Hexagonal Ti2InO from first principles

This crystal was built from Ti2InN (P63/mmc) by replacing N by O.

The geometry is from r2SCAN (our DFT code, 500 eV cutoff) under symmetry constraints. Single-point runs followed with RPA@r2SCAN (VASP). Values from the hybrid HSE06 (our DFT code) and PBEsol (our DFT code) follow a separate relaxation.

Computing times, on virtual CPUs of a shared AMD EPYC server
Method | k-points | One run
r2SCAN (our DFT code) | 14×14×3 | 40 s on 1 CPU
PBEsol (our DFT code) | 14×14×3 | 26 s on 1 CPU
r2SCAN (our DFT code, second run) | 14×14×3 | 23 s on 1 CPU
HSE06 (our DFT code) | 11×11×3 | 29 s on 6 CPUs
RPA@r2SCAN (VASP) | n/a | not given
PBEsol+DMFT (w2dynamics) | 12×12×2 | not given
One run is the wall time to compute the 8-atom cell from scratch, at fixed geometry with those k-points, plus any analysis of its bands, orbitals and charges, which differs between methods. The RPA's time for a cell covers about twenty starts of its program, on the primitive cell and several k-meshes, which count as one run. DMFT's k-points and times are for primitive cells, which can have fewer atoms, and one run covers its bands and all the iterations of its loop.

The RPA's numerical error is about 5 meV per atom in a crystal with a clear gap and 15 in one without, or at times three times that, so it doesn't resolve smaller differences. HSE06 tends to make a metal's bands too wide and its moments too large, so a GGA is often nearer to measurement. The density of states is a broadened average over interpolated bands, and can be 20% or more from the value at the Fermi level itself.

The crystal is hexagonal (P63/mmc). Its primitive cell in extended XYZ format, in Å:
8
Lattice="3.0241 0 0 -1.512 2.6189 0 0 0 14.3727" pbc="T T T"
O 0 0 0
O 0 0 7.186
Ti 0 1.746 8.412
Ti 1.512 0.873 5.961
Ti 1.512 0.873 1.225
Ti 0 1.746 13.147
In 0 1.746 3.593
In 1.512 0.873 10.78

Formation energy (eV/atom): r2SCAN gives −1.437, HSE06 gives −1.317, PBEsol gives −1.422, RPA@r2SCAN gives −1.389
Volume per atom (Å³): r2SCAN gives 14.23, HSE06 gives 14.06, PBEsol gives 14.05
Bulk modulus (GPa): HSE06 gives 154, PBEsol gives 143
Density of states at E_F (states/eV per atom): r2SCAN gives 0.69, HSE06 gives 0.53, PBEsol gives 0.78
Shear modulus (GPa): PBEsol gives 67
Debye temperature from elasticity (K): PBEsol gives 436
Highest phonon at Γ (cm⁻¹): r2SCAN gives 457, HSE06 gives 467, PBEsol gives 485

It has no band gap in r2SCAN, and the states at the Fermi level are mainly Ti d. It has none in HSE06 either. Dynamical mean-field theory (PBEsol+DMFT in w2dynamics; U = 4.6 eV and J = 0.57 eV on Ti d; a static U of 8 eV on O p) describes the paramagnet at 600 K. Such results depend on U and J, and some true Mott insulators stay metals. The paramagnet is a Fermi liquid. It has a mass enhancement of 1.3 and no large unscreened d moment.

At 0 K, r2SCAN finds no imaginary vibration at the zone centre.